Crystal record: YScIn2O6 (P-3m1)

This crystal was derived from YLuAl2O6 (P-3m1; itself made from LuAlO3 by substitution) by replacing Lu by Sc, then replacing Al by In.

How was it computed?
Quantum ESPRESSO relaxed the cell in PBE, with GBRV 1.5 ultrasoft PBE pseudopotentials, cutoffs of 50 Ry for the orbitals and 400 Ry for the density, and Gaussian smearing of 0.1 eV. A copy was also relaxed with the machine-learned potential MACE-MPA-0 and PBEsol (VASP).

Computing times, on virtual CPUs of a shared server
Method | k-points | One run
PBE (Quantum ESPRESSO) | 10×10×3 | 2 min on 6 CPUs
PBEsol (VASP) | 10×10×3 | not given
MACE-MPA-0 | n/a | under 1 s on 1 CPU
One run is the wall time to compute the 10-atom cell from scratch, at fixed geometry with those k-points, plus any analysis of its bands, orbitals and charges, which differs between methods.

A machine-learned potential finds that this structure, once disturbed, distorts and gains at least 30 meV per atom.

Where are the atoms?
The crystal is trigonal (P-3m1). Its primitive cell in POSCAR format:
YScIn2O6
1.0
-1.7921 3.1039 0
-1.7921 -3.1039 0
0 0 12.4302
O In Y Sc
6 2 1 1
Direct
0.6667 0.3333 0.5823
0.6667 0.3333 0.9288
0 0 0.7572
0 0 0.2428
0.3333 0.6667 0.4177
0.3333 0.6667 0.0712
0.6667 0.3333 0.756
0.3333 0.6667 0.244
0 0 0.5
0 0 0

What does the calculation predict?
Property | PBE | MACE-MPA-0 | PBEsol
Band gap (eV) | 2.02 | n/a | 2.02
Formation energy (eV/atom) | −2.476 | −2.621 | n/a
Volume per atom (Å³) | 13.83 | 13.99 | 13.44
Bulk modulus (GPa) | n/a | 151 | n/a
Harmonic-mean electron mass (m_e) | 0.330 | n/a | n/a

In PBE the gap is indirect; the valence edge is mainly O p; the conduction edge is mainly In s and O s.

What is known of its stability?
At 0 K, MACE-MPA-0 finds it unstable, with imaginary vibration at the zone centre (down to 108i cm⁻¹).